Orthorhombic CaInGa2 from first principles

CaInGa2 was built from CaZnGa2 (Cmcm) by replacing Zn by In.

We optimised the atoms and lattice with plane-wave r2SCAN, keeping the symmetry. We then ran the hybrid HSE06 on the result. For comparison we relaxed it with PBEsol and the machine-learned potential SevenNet-0.

Computing times, on virtual CPUs of a shared AMD EPYC server
Method | k-points | One run
r2SCAN | 10×10×6 | 2 min on 1 CPU
PBEsol | 10×10×6 | 87 s on 1 CPU
r2SCAN+rVV10 | 10×10×6 | 74 s on 1 CPU
HSE06 | 8×8×5 | 2.7 min on 8 CPUs
SevenNet-0 | n/a | under 1 s on 1 CPU
One run is the wall time to compute the 8-atom cell from scratch, at fixed geometry with those k-points, plus any analysis of its bands, orbitals and charges, which differs between methods.

A machine-learned potential finds that this structure, once disturbed, distorts and gains at least 16 meV per atom. HSE06 tends to make a metal's bands too wide and its moments too large, so a GGA is often nearer to measurement. The density of states is a broadened average over interpolated bands, and can be 20% or more from the value at the Fermi level itself.

data_CaInGa2
_symmetry_space_group_name_H-M 'Cmcm'
_symmetry_Int_Tables_number 63
_cell_length_a 4.492
_cell_length_b 11.507
_cell_length_c 6.919
_cell_angle_alpha 90
_cell_angle_beta 90
_cell_angle_gamma 90
loop_
_atom_site_label
_atom_site_fract_x
_atom_site_fract_y
_atom_site_fract_z
Ca1 0 0.078 0.75
In1 0 0.2102 0.25
Ga1 0 0.6079 0.0553

At 0 K, PBEsol finds almost no stiffness against one strain.

Property | r2SCAN | HSE06 | PBEsol | SevenNet-0
Formation energy (eV/atom) | −0.398 | n/a | −0.370 | −0.372
Volume per atom (Å³) | 22.35 | n/a | 21.84 | 22.97
Bulk modulus (GPa) | n/a | n/a | n/a | 40
Density of states at E_F (states/eV per atom) | 0.37 | 0.30 | 0.40 | n/a
Highest phonon at Γ (cm⁻¹) | n/a | n/a | 189 | 169

It has no band gap in r2SCAN. It has none in HSE06 either.